Monoclinic Mg3Al2Si3N8 from first principles

This crystal was built from Zn3In2Si3N8 (Pm; itself made from InGa3N4 by substitution) by replacing In by Al, then replacing Zn by Mg.

Method
VASP relaxed the cell in PBEsol, with PBE PAW potentials (N, Mg, Al, Si), a 520 eV cutoff, Gaussian smearing of 0.02 eV. That geometry also served for the hybrid HSE06@PBE (GPAW). A copy was also relaxed with the machine-learned potential SevenNet-l3i5.

Computing times, on virtual CPUs of a shared server
Method | k-points | One run
PBEsol (VASP) | 5×8×3 | not given
r2SCAN (VASP) | 5×8×3 | not given
HSE06@PBE (GPAW) | 3×5×2 | 5.2 min on 4 CPUs
SevenNet-l3i5 | n/a | 1.4 s on 1 CPU
One run is the wall time to compute the 16-atom cell from scratch, at fixed geometry with those k-points, plus any analysis of its bands, orbitals and charges, which differs between methods.

Structure
The crystal is monoclinic (Pm). Its primitive cell in POSCAR format:
Mg3Al2Si3N8
1.0
5.5568 0 0.0073
0 3.0657 0
-0.454 0 9.9511
N Si Mg Al
8 3 3 2
Direct
0.1852 0.5 0.0655
0.1893 0.5 0.5539
0.0379 0 0.2871
0.962 0 0.8156
0.6691 0 0.0514
0.6354 0 0.5681
0.4772 0.5 0.3278
0.5244 0.5 0.8048
0.1856 0.5 0.2487
0.6702 0 0.7545
0.4701 0.5 0.5044
0.1584 0.5 0.7499
0.9961 0 0.497
0.6702 0 0.252
0.993 0 0.0046
0.5093 0.5 0.9983

Properties
Property | Method and value
Band gap (eV) | PBEsol gives 2.63, HSE06@PBE gives 4.13
Formation energy (eV/atom) | PBEsol gives −1.222, SevenNet-l3i5 gives −1.121
Volume per atom (Å³) | PBEsol gives 10.60, SevenNet-l3i5 gives 10.85
Bulk modulus (GPa) | SevenNet-l3i5 gives 171
Harmonic-mean electron mass (m_e) | PBEsol gives 0.374

In PBEsol the gap is direct; the valence edge is mainly N p; the conduction edge is mainly N s and Si s.

Stability
At 0 K, SevenNet-l3i5 finds no imaginary vibration in a supercell of 32 atoms.